Relaxed structures: TiIr3O8

A uniaxial stress strained TiIr3O8 along [001]. Positive strain is tensile. Indices refer to the conventional cell of the ordered crystal (Cmmm). On the tetragonal axes of the simpler crystal in which Ti and Ir aren't told apart, [001] is of the type <001>. The atoms and the rest of the lattice relaxed, so that the only stress is the imposed one.

TiIr3O8 (Cmmm), -2% uniaxial strain along [001], relaxed in PBEsol (VASP):
{"group": "Cmmm", "cell": {"a": 6.44, "b": 6.472, "c": 6.084}, "sites": [["Ir", "2d", 0, 0, 0.5], ["Ir", "4l", 0, 0.5, 0.2495], ["O", "4g", 0.1953, 0.5, 0], ["O", "4h", 0.1962, 0.5, 0.5], ["O", "8n", 0, 0.1965, 0.2424], ["Ti", "2a", 0, 0, 0]]}

TiIr3O8 (Cmmm), -1% uniaxial strain along [001], relaxed in PBEsol (VASP):
{"group": "Cmmm", "cell": {"a": 6.413, "b": 6.445, "c": 6.147}, "sites": [["Ir", "2d", 0, 0, 0.5], ["Ir", "4l", 0, 0.5, 0.2495], ["O", "4g", 0.1942, 0.5, 0], ["O", "4h", 0.195, 0.5, 0.5], ["O", "8n", 0, 0.1952, 0.2429], ["Ti", "2a", 0, 0, 0]]}

TiIr3O8 (Cmmm), +1% uniaxial strain along [001], relaxed in PBEsol (VASP):
{"group": "Cmmm", "cell": {"a": 6.364, "b": 6.393, "c": 6.271}, "sites": [["Ir", "2d", 0, 0, 0.5], ["Ir", "4l", 0, 0.5, 0.2496], ["O", "4g", 0.1921, 0.5, 0], ["O", "4h", 0.1928, 0.5, 0.5], ["O", "8n", 0, 0.1927, 0.2441], ["Ti", "2a", 0, 0, 0]]}

TiIr3O8 (Cmmm), +2% uniaxial strain along [001], relaxed in PBEsol (VASP):
{"group": "Cmmm", "cell": {"a": 6.341, "b": 6.368, "c": 6.333}, "sites": [["Ir", "2d", 0, 0, 0.5], ["Ir", "4l", 0, 0.5, 0.2497], ["O", "4g", 0.1912, 0.5, 0], ["O", "4h", 0.1919, 0.5, 0.5], ["O", "8n", 0, 0.1915, 0.2447], ["Ti", "2a", 0, 0, 0]]}

TiIr3O8 (Cmmm), +2% uniaxial strain along [001], other dimensions held, relaxed in PBEsol (VASP):
{"group": "Cmmm", "cell": {"a": 6.388, "b": 6.418, "c": 6.333}, "sites": [["Ir", "2d", 0, 0, 0.5], ["Ir", "4l", 0, 0.5, 0.2497], ["O", "4g", 0.1912, 0.5, 0], ["O", "4h", 0.1923, 0.5, 0.5], ["O", "8n", 0, 0.1921, 0.2444], ["Ti", "2a", 0, 0, 0]]}
